Relaxed structures: Mg2Pb3S3Se2

Films of Mg2Pb3S3Se2 with (11-20) faces were cut to different thicknesses. Each has the bulk's composition, and bare surfaces. Indices refer to the conventional cell of the ordered crystal (R-3m). The in-plane lattice was held at the bulk's, and all atoms relaxed.

The (11-20) surface of Mg2Pb3S3Se2 (R-3m), 4.0 Å film, relaxed in HSE06 (VASP):
20
Lattice="17.026 0.0041 0 -0.9645 6.9462 0 0 0 15.0122" pbc="T T F"
Pb 6.475 2.024 6.448
Pb 9.586 4.926 6.448
Se 11.7 2.222 6.453
Pb -0.482 3.473 6.496
Se 4.361 4.728 6.453
S 1.581 1.14 6.683
S 14.481 5.811 6.683
S 8.513 0.002 6.935
Mg 13.613 0.538 7.335
Mg 2.448 6.412 7.335
Mg 2.93 2.939 7.678
Mg 13.131 4.011 7.678
S 8.031 3.475 8.077
S 14.963 2.338 8.329
S 1.098 4.613 8.329
Pb 0 0 8.517
Se 4.844 1.255 8.559
Pb 10.069 1.453 8.564
Pb 5.993 5.497 8.564
Se 11.218 5.695 8.559

The (11-20) surface of Mg2Pb3S3Se2 (R-3m), 4.0 Å film, relaxed in PBEsol (VASP):
20
Lattice="16.8939 0 0 -0.9587 6.9042 0 0 0 15.0122" pbc="T T F"
Se 11.594 2.234 6.429
Se 4.341 4.67 6.429
Pb 6.421 2.075 6.479
Pb -0.479 3.452 6.502
Pb 9.515 4.829 6.479
S 1.558 1.146 6.662
S 14.378 5.759 6.662
S 8.447 0 6.843
Mg 13.507 0.534 7.315
Mg 2.428 6.37 7.315
Mg 2.907 2.918 7.697
Mg 13.028 3.986 7.697
S 7.968 3.452 8.169
S 14.857 2.306 8.35
S 1.078 4.598 8.35
Pb 0 0 8.51
Pb 9.994 1.377 8.534
Pb 5.941 5.528 8.534
Se 4.821 1.218 8.583
Se 11.115 5.686 8.583

The (11-20) surface of Mg2Pb3S3Se2 (R-3m), 4.0 Å film, relaxed in r2SCAN (VASP):
20
Lattice="17.1054 0.0141 0 -0.9649 6.9491 0 0 0 15.0122" pbc="T T F"
Pb 6.507 2.034 6.446
Pb 9.633 4.93 6.446
Se 11.762 2.223 6.454
Pb -0.482 3.475 6.492
Se 4.378 4.74 6.454
S 1.594 1.142 6.685
S 14.547 5.822 6.685
S 8.553 0.007 6.925
Mg 13.678 0.543 7.334
Mg 2.462 6.42 7.334
Mg 2.945 2.946 7.678
Mg 13.196 4.017 7.678
S 8.07 3.482 8.087
S 15.029 2.347 8.327
S 1.111 4.616 8.327
Pb 0 0 8.521
Se 4.861 1.265 8.558
Pb 10.116 1.455 8.567
Pb 6.025 5.508 8.567
Se 11.28 5.698 8.558

The (11-20) surface of Mg2Pb3S3Se2 (R-3m), 6.0 Å film, relaxed in HSE06 (VASP):
30
Lattice="17.026 0.0041 0 -0.9645 6.9462 0 0 0 17.0244" pbc="T T F"
S 8.513 0.002 6.413
Pb 6.814 1.949 6.448
Se 12.274 2.387 6.438
Se 3.788 4.563 6.438
Pb 9.247 5.001 6.448
Pb -0.482 3.473 6.461
S 1.766 1.413 6.637
S 14.295 5.538 6.637
Mg 13.797 0.463 6.876
Mg 2.265 6.487 6.876
Pb 0 0 8.512
Se 5.002 1.111 8.512
Pb 10.545 1.493 8.512
S 15.18 2.214 8.512
Mg 2.755 2.924 8.512
S 8.031 3.475 8.512
Mg 13.306 4.026 8.512
S 0.882 4.737 8.512
Pb 5.516 5.458 8.512
Se 11.06 5.839 8.512
Mg 13.797 0.463 10.148
Mg 2.265 6.487 10.148
S 1.766 1.413 10.388
S 14.295 5.538 10.388
S 8.513 0.002 10.611
Pb 6.814 1.949 10.576
Se 12.274 2.387 10.586
Pb -0.482 3.473 10.563
Se 3.788 4.563 10.586
Pb 9.247 5.001 10.576

The (11-20) surface of Mg2Pb3S3Se2 (R-3m), 6.0 Å film, relaxed in PBEsol (VASP):
30
Lattice="16.8939 0 0 -0.9587 6.9042 0 0 0 17.0244" pbc="T T F"
Pb 6.75 1.981 6.433
Se 12.131 2.424 6.446
Se 3.804 4.48 6.446
Pb 9.185 4.923 6.433
S 8.447 0 6.504
Pb -0.479 3.452 6.475
S 1.738 1.408 6.653
S 14.197 5.497 6.653
Mg 13.66 0.474 6.887
Mg 2.276 6.43 6.887
Pb 0 0 8.512
Se 4.962 1.087 8.512
Pb 10.381 1.453 8.512
S 15.037 2.176 8.512
Mg 2.775 2.911 8.512
S 7.968 3.452 8.512
Mg 13.16 3.993 8.512
S 0.898 4.728 8.512
Pb 5.554 5.451 8.512
Se 10.973 5.818 8.512
Mg 13.66 0.474 10.137
Mg 2.276 6.43 10.137
S 1.738 1.408 10.372
S 14.197 5.497 10.372
S 8.447 0 10.52
Pb -0.479 3.452 10.549
Pb 6.75 1.981 10.591
Se 12.131 2.424 10.578
Se 3.804 4.48 10.578
Pb 9.185 4.923 10.591

The (11-20) surface of Mg2Pb3S3Se2 (R-3m), 6.0 Å film, relaxed in r2SCAN (VASP):
30
Lattice="17.1054 0.0141 0 -0.9649 6.9491 0 0 0 17.0244" pbc="T T F"
S 8.553 0.007 6.446
Pb 6.84 1.963 6.436
Se 12.322 2.403 6.434
Se 3.819 4.56 6.434
Pb 9.301 5.001 6.436
Pb -0.482 3.475 6.459
S 1.776 1.409 6.642
S 14.364 5.555 6.642
Mg 13.848 0.474 6.874
Mg 2.293 6.49 6.874
Pb 0 0 8.512
Se 5.014 1.109 8.512
Pb 10.573 1.498 8.512
S 15.24 2.218 8.512
Mg 2.782 2.931 8.512
S 8.07 3.482 8.512
Mg 13.359 4.032 8.512
S 0.9 4.745 8.512
Pb 5.568 5.465 8.512
Se 11.127 5.854 8.512
Mg 13.848 0.474 10.15
Mg 2.293 6.49 10.15
S 1.776 1.409 10.382
S 14.364 5.555 10.382
S 8.553 0.007 10.578
Pb 6.84 1.963 10.588
Se 12.322 2.403 10.59
Pb -0.482 3.475 10.566
Se 3.819 4.56 10.59
Pb 9.301 5.001 10.588

The (11-20) surface of Mg2Pb3S3Se2 (R-3m), 8.0 Å film, relaxed in HSE06 (VASP):
40
Lattice="17.026 0.0041 0 -0.9645 6.9462 0 0 0 19.0366" pbc="T T F"
Pb 6.539 2.051 6.083
Se 11.814 2.25 6.06
Se 4.247 4.701 6.06
Pb 9.522 4.9 6.083
Pb -0.482 3.473 6.205
S 8.513 0.002 6.254
S 1.61 1.178 6.35
S 14.452 5.772 6.35
Mg 13.658 0.553 6.943
Mg 2.403 6.398 6.943
Mg 2.934 2.939 7.387
Mg 13.127 4.011 7.387
S 8.031 3.475 7.805
Pb 10.097 1.332 8.083
S 14.977 2.324 8.069
S 1.084 4.626 8.069
Pb 5.964 5.618 8.083
Pb 0 0 8.244
Se 4.868 1.186 8.174
Se 11.193 5.764 8.174
Pb -0.482 3.473 10.792
Se 11.676 2.291 10.863
Se 4.386 4.66 10.863
S 1.567 1.153 10.968
Pb 6.447 2.145 10.953
Pb 9.615 4.805 10.953
S 14.495 5.797 10.968
S 8.513 0.002 11.232
Mg 13.609 0.538 11.649
Mg 2.452 6.412 11.649
Mg 2.886 2.924 12.094
Mg 13.176 4.026 12.094
S 14.934 2.299 12.686
S 1.128 4.651 12.686
Pb 0 0 12.832
S 8.031 3.475 12.782
Se 4.729 1.227 12.977
Pb 10.004 1.427 12.953
Pb 6.057 5.524 12.953
Se 11.332 5.723 12.977

The (11-20) surface of Mg2Pb3S3Se2 (R-3m), 8.0 Å film, relaxed in PBEsol (VASP):
40
Lattice="16.8939 0 0 -0.9587 6.9042 0 0 0 19.0366" pbc="T T F"
S 8.447 0 6.243
Se 11.714 2.294 6.191
Se 4.222 4.61 6.191
Pb 6.472 2.068 6.266
Pb 9.463 4.837 6.266
S 1.623 1.222 6.45
Pb -0.479 3.452 6.355
S 14.313 5.683 6.45
Mg 13.553 0.555 7.022
Mg 2.382 6.35 7.022
Mg 2.92 2.922 7.631
Mg 13.015 3.982 7.631
S 7.968 3.452 8.032
Pb 9.982 1.272 8.168
S 14.867 2.269 8.232
S 1.068 4.635 8.232
Pb 5.953 5.632 8.168
Pb 0 0 8.329
Se 4.821 1.107 8.356
Se 11.114 5.798 8.356
Se 11.594 2.345 10.68
Pb -0.479 3.452 10.708
Se 4.342 4.559 10.68
S 1.547 1.183 10.804
S 14.388 5.721 10.804
Pb 6.432 2.18 10.869
Pb 9.503 4.724 10.869
S 8.447 0 11.005
Mg 13.495 0.53 11.406
Mg 2.441 6.374 11.406
Mg 2.861 2.898 12.015
Mg 13.074 4.007 12.015
S 14.792 2.231 12.587
S 1.143 4.674 12.587
Pb 0 0 12.682
Se 4.701 1.158 12.846
Pb 9.943 1.384 12.77
S 7.968 3.452 12.794
Pb 5.993 5.52 12.77
Se 11.234 5.746 12.846

The (11-20) surface of Mg2Pb3S3Se2 (R-3m), 8.0 Å film, relaxed in r2SCAN (VASP):
40
Lattice="17.1054 0.0141 0 -0.9649 6.9491 0 0 0 19.0366" pbc="T T F"
Pb 6.571 2.061 6.125
Se 11.884 2.26 6.109
Se 4.256 4.704 6.109
Pb 9.57 4.902 6.125
S 8.553 0.007 6.253
Pb -0.482 3.475 6.25
S 1.632 1.193 6.39
S 14.509 5.771 6.39
Mg 13.727 0.557 6.978
Mg 2.414 6.406 6.978
Mg 2.95 2.947 7.451
Mg 13.191 4.017 7.451
S 8.07 3.482 7.865
Pb 10.138 1.323 8.12
S 15.044 2.326 8.122
S 1.096 4.638 8.122
Pb 6.002 5.64 8.12
Se 4.88 1.184 8.219
Se 11.26 5.779 8.219
Pb 0 0 8.286
Se 11.743 2.304 10.818
Pb -0.482 3.475 10.75
Se 4.398 4.659 10.818
S 1.578 1.163 10.915
Pb 6.485 2.166 10.917
Pb 9.656 4.797 10.917
S 14.562 5.8 10.915
S 8.553 0.007 11.172
Mg 13.673 0.542 11.585
Mg 2.467 6.421 11.585
Mg 2.896 2.931 12.058
Mg 13.245 4.032 12.058
S 14.991 2.296 12.646
S 1.149 4.667 12.646
Pb 0 0 12.786
S 8.07 3.482 12.783
Se 4.739 1.229 12.927
Pb 10.052 1.428 12.912
Pb 6.088 5.535 12.912
Se 11.402 5.734 12.927
